Crystal record: K6TaNbS16 (C2)

This crystal was modelled from Li6TaNbO16 (C2; itself made from K3NbO8 by substitution) by replacing Li by K, then replacing O by S.

Method
The geometry is from PBE (VASP, 520 eV cutoff) under symmetry constraints. Single-point runs followed with the hybrid HSE06@PBE (GPAW). Values from the machine-learned potential MACE-MPA-0 follow a separate relaxation.

Computing times, on virtual CPUs of a shared server
Method | k-points | One run
PBE (VASP) | 3×3×2 | not given
HSE06@PBE (GPAW) | 2×2×1 | 2.9 min on 8 CPUs
MACE-MPA-0 | n/a | under 1 s on 1 CPU
One run is the wall time to compute the 24-atom cell from scratch, at fixed geometry with those k-points, plus any analysis of its bands, orbitals and charges, which differs between methods.

The HSE06@PBE k-mesh misses a band edge, which was reached by a step of 0.11 eV along the PBE bands. The formation energy's elemental references include the S8 molecule.

Structure
Monoclinic, C2 (No. 5), with a = 12.759 Å, b = 8.233 Å, c = 12.761 Å, β = 99.6°
K 4c (0.1244, 0.000, 0.3752), 4c (0.3744, 0.000, 0.1253), 4c (0.2492, 1/2, 0.2501)
S 4c (0.1097, 0.217, 0.1070), 4c (0.1071, 0.783, 0.1098), 4c (0.3909, 0.217, 0.3924), 4c (0.1075, 0.283, 0.6090), 4c (0.3329, 0.358, 0.0254), 4c (0.0253, 0.643, 0.3323), 4c (0.1678, 0.358, 0.4749), 4c (0.0254, 0.142, 0.8329)
Nb 2b (0, 0.500, 1/2)
Ta 2a (0, 0.000, 0)

Properties
Property | PBE | HSE06@PBE | MACE-MPA-0
Band gap (eV) | 0.68 | 1.93 | n/a
Formation energy (eV/atom) | −0.798 | n/a | −0.813
Volume per atom (Å³) | 27.53 | n/a | 26.75
Harmonic-mean electron mass (m_e) | 1.127 | n/a | n/a

In PBE the gap is indirect; the valence edge is mainly S p; the conduction edge is mainly Nb d.

Stability
At 0 K, MACE-MPA-0 finds a vibration that is very soft or unstable.